HfTiSi4C6 (Cm)

This crystal was built from HfSi2C3 (Imm2; itself made from SiC by substitution) by replacing 50% of the Hf by Zr in an ordered pattern, then replacing Zr by Ti.

How was it computed?
The geometry is from r2SCAN (500 eV cutoff) under symmetry constraints. Values from the hybrid HSE06 and PBEsol follow a separate relaxation.

Computing times, on virtual CPUs of a shared Intel Xeon server
Method | k-points | One run
r2SCAN | 6×6×6 | 2.8 min on 2 CPUs
PBEsol | 6×6×6 | 2.5 min on 1 CPU
HISS | 3×3×3 | 2.8 min on 1 CPU
HSE06 | 6×6×6 | 2.6 min on 6 CPUs
PBEsol+DMFT (w2dynamics) | 6×8×8 | not given
One run is the wall time to compute the 12-atom cell from scratch, at fixed geometry with those k-points, plus any analysis of its bands, orbitals and charges, which differs between methods. Semilocal runs correct the energies, forces and stresses of HISS for a coarse k-mesh, and a single run's time leaves them out. DMFT's k-points and times are for primitive cells, which can have fewer atoms, and one run covers its bands and all the iterations of its loop.

The formation energy's elemental references include diamond-cubic C.

Where are the atoms?
The crystal is monoclinic (Cm). Its primitive cell in extended XYZ format, in Å:
12
Lattice="-3.1764 0 -4.5296 -3.1667 0 4.5227 1.5882 4.8646 2.2648" pbc="T T T"
C -1.578 3.146 2.2
C -4.768 3.067 2.157
C -3.18 1.798 4.422
C -3.166 1.719 -0.064
C -1.524 0 -2.082
C -4.815 0 -2.077
Si 0.006 3.222 1.119
Si -3.177 3.198 1.128
Si -1.589 1.667 3.393
Si -1.583 1.643 -1.146
Ti -3.164 0 1.134
Hf -3.171 0 -3.43

What does the calculation predict?
Property | Method and value
Band gap (eV) | r2SCAN gives 0.98, HSE06 gives 1.51, PBEsol gives 0.64
Formation energy (eV/atom) | r2SCAN gives −0.220, HSE06 gives −0.146, PBEsol gives −0.090
Volume per atom (Å³) | r2SCAN gives 11.64, HSE06 gives 11.60, PBEsol gives 11.57
Harmonic-mean electron mass (m_e) | r2SCAN gives 0.360, HSE06 gives 0.349

In r2SCAN the gap is direct; the valence edge is mainly C p. The hybrid HISS in a DFT program disagrees on the band gap, giving 1.93 eV. Dynamical mean-field theory (PBEsol+DMFT in w2dynamics; U = 3.7 eV and J = 0.57 eV on Ti d) describes the paramagnet at 600 K. Such results depend on U and J, and a gap is typically 0.6 eV off. The paramagnet is an insulator, whose states are 9% Ti d just below the gap and 32% just above. It has a gap of about 0.7 eV and no large unscreened d moment.

What is known of its stability?
At 0 K, r2SCAN finds no imaginary vibration at the zone centre.